Relaxed structures: NbMo2Se2Te4

One point defect at a time was put into NbMo2Se2Te4: Mo vacancy (site 2 of 2); Te vacancy (site 3 of 4). The perfect cell has 36 atoms. Its lattice was held, and the atoms relaxed.

A neutral Mo vacancy (site 2 of 2) in NbMo2Se2Te4 (P3m1), 36-atom cell, relaxed in r2SCAN+rVV10:
{"group": "P3m1", "cell": {"a": 7.027, "c": 21.199}, "sites": [["Mo", "1b", "1/3", "2/3", 0.3471], ["Mo", "3d", 0.0145, 0.5073, 0.6827], ["Mo", "3d", 0.3333, 0.1667, 0.3471], ["Nb", "1b", "1/3", "2/3", 0], ["Nb", "3d", 0.3194, 0.1597, 0.9998], ["Se", "1a", 0, 0, 0.0805], ["Se", "1a", 0, 0, 0.9193], ["Se", "3d", 0.501, 0.0019, 0.9231], ["Se", "3d", 0.5011, 0.0022, 0.0763], ["Te", "1a", 0, 0, 0.262], ["Te", "1a", 0, 0, 0.4323], ["Te", "1b", "1/3", "2/3", 0.5943], ["Te", "1b", "1/3", "2/3", 0.7712], ["Te", "3d", 0.3268, 0.1634, 0.7653], ["Te", "3d", 0.327, 0.1635, 0.5999], ["Te", "3d", 0.5, 0, 0.2619], ["Te", "3d", 0.5001, 0.0001, 0.4323]]}

A neutral Mo vacancy (site 2 of 2) in NbMo2Se2Te4 (P3m1), 36-atom cell, relaxed in rVV10:
{"group": "P3m1", "cell": {"a": 7.131, "c": 21.156}, "sites": [["Mo", "1b", "1/3", "2/3", 0.3452], ["Mo", "3d", 0.0134, 0.5067, 0.6829], ["Mo", "3d", 0.3332, 0.1666, 0.3453], ["Nb", "1b", "1/3", "2/3", 0.0016], ["Nb", "3d", 0.3314, 0.1657, 0.0016], ["Se", "1a", 0, 0, 0.0809], ["Se", "1a", 0, 0, 0.9222], ["Se", "3d", 0.5001, 0.0002, 0.0803], ["Se", "3d", 0.5002, 0.0004, 0.9223], ["Te", "1a", 0, 0, 0.2584], ["Te", "1a", 0, 0, 0.4322], ["Te", "1b", "1/3", "2/3", 0.5931], ["Te", "1b", "1/3", "2/3", 0.773], ["Te", "3d", 0.327, 0.1635, 0.7673], ["Te", "3d", 0.3284, 0.1642, 0.5981], ["Te", "3d", 0.5, 0, 0.4321], ["Te", "3d", 0.5, 0.0001, 0.2584]]}

A neutral Te vacancy (site 3 of 4) in NbMo2Se2Te4 (P3m1), 36-atom cell, relaxed in r2SCAN+rVV10:
{"group": "P3m1", "cell": {"a": 7.027, "c": 21.199}, "sites": [["Mo", "1a", 0, 0, 0.6824], ["Mo", "1b", "1/3", "2/3", 0.3445], ["Mo", "3d", 0.0002, 0.5001, 0.6824], ["Mo", "3d", 0.3172, 0.1586, 0.3441], ["Nb", "1b", "1/3", "2/3", 0.0029], ["Nb", "3d", 0.3189, 0.1594, 0.0028], ["Se", "1a", 0, 0, 0.0845], ["Se", "1a", 0, 0, 0.9223], ["Se", "3d", 0.501, 0.002, 0.0792], ["Se", "3d", 0.5011, 0.0023, 0.9263], ["Te", "1a", 0, 0, 0.4321], ["Te", "1b", "1/3", "2/3", 0.5972], ["Te", "1b", "1/3", "2/3", 0.7679], ["Te", "3d", 0.0005, 0.5002, 0.2594], ["Te", "3d", 0.3334, 0.1667, 0.7677], ["Te", "3d", 0.3335, 0.1668, 0.5974], ["Te", "3d", 0.5036, 0.0072, 0.4276]]}

A neutral Te vacancy (site 3 of 4) in NbMo2Se2Te4 (P3m1), 36-atom cell, relaxed in rVV10:
{"group": "P3m1", "cell": {"a": 7.131, "c": 21.156}, "sites": [["Mo", "1a", 0, 0, 0.6823], ["Mo", "1b", "1/3", "2/3", 0.3426], ["Mo", "3d", 0.0003, 0.5001, 0.6824], ["Mo", "3d", 0.315, 0.1575, 0.3422], ["Nb", "1b", "1/3", "2/3", 0.0045], ["Nb", "3d", 0.3201, 0.1601, 0.0045], ["Se", "1a", 0, 0, 0.0875], ["Se", "1a", 0, 0, 0.9227], ["Se", "3d", 0.5009, 0.0018, 0.0821], ["Se", "3d", 0.5012, 0.0024, 0.9263], ["Te", "1a", 0, 0, 0.4328], ["Te", "1b", "1/3", "2/3", 0.5954], ["Te", "1b", "1/3", "2/3", 0.7696], ["Te", "3d", 0.0001, 0.5, 0.2561], ["Te", "3d", 0.3334, 0.1667, 0.7694], ["Te", "3d", 0.3336, 0.1668, 0.5956], ["Te", "3d", 0.5034, 0.0067, 0.4272]]}
